Tetragonal Nb2WMo2 from first principles

The starting structure is that of Mo (Fm-3m), with 1/5 of the Mo replaced by W and 2/5 of the Mo replaced by Nb in one ordered arrangement.

We optimised the atoms and lattice with plane-wave PBE in VASP, keeping the symmetry. For comparison we relaxed it with the machine-learned potential MACE-MPA-0.

Computing times, on virtual CPUs of a shared server
Method | k-points | One run
PBE (VASP) | 11×11×11 | 2.9 min on 1 CPU
MACE-MPA-0 | n/a | under 1 s on 1 CPU
One run is the wall time to compute the 5-atom cell from scratch, at fixed geometry with those k-points, plus any analysis of its bands, orbitals and charges, which differs between methods.

The density of states is a broadened average over interpolated bands, and can be 20% or more from the value at the Fermi level itself.

Property | Method and value
Formation energy (eV/atom) | PBE gives −0.090, MACE-MPA-0 gives −0.090
Volume per atom (Å³) | PBE gives 16.67, MACE-MPA-0 gives 16.71
Bulk modulus (GPa) | PBE gives 231, MACE-MPA-0 gives 273
Density of states at E_F (states/eV per atom) | PBE gives 0.54
Shear modulus (GPa) | PBE gives 95, MACE-MPA-0 gives 86
Debye temperature from elasticity (K) | PBE gives 379, MACE-MPA-0 gives 364
Highest phonon at Γ (cm⁻¹) | PBE gives 261, MACE-MPA-0 gives 264

It has no band gap in PBE, and the states at the Fermi level are mainly Mo d and Nb d.

At 0 K, PBE finds no imaginary vibration at the zone centre.

The crystal is tetragonal (I4/mmm). Its primitive cell in extended XYZ format, in Å:
5
Lattice="0 -3.2077 0 -3.2077 0 0 1.6039 -1.6039 -8.0991" pbc="T T T"
Nb 0 -3.208 -4.914
Nb -1.604 -1.604 -3.185
Mo 0 -3.208 -1.575
Mo -1.604 -1.604 -6.525
W -1.604 -1.604 0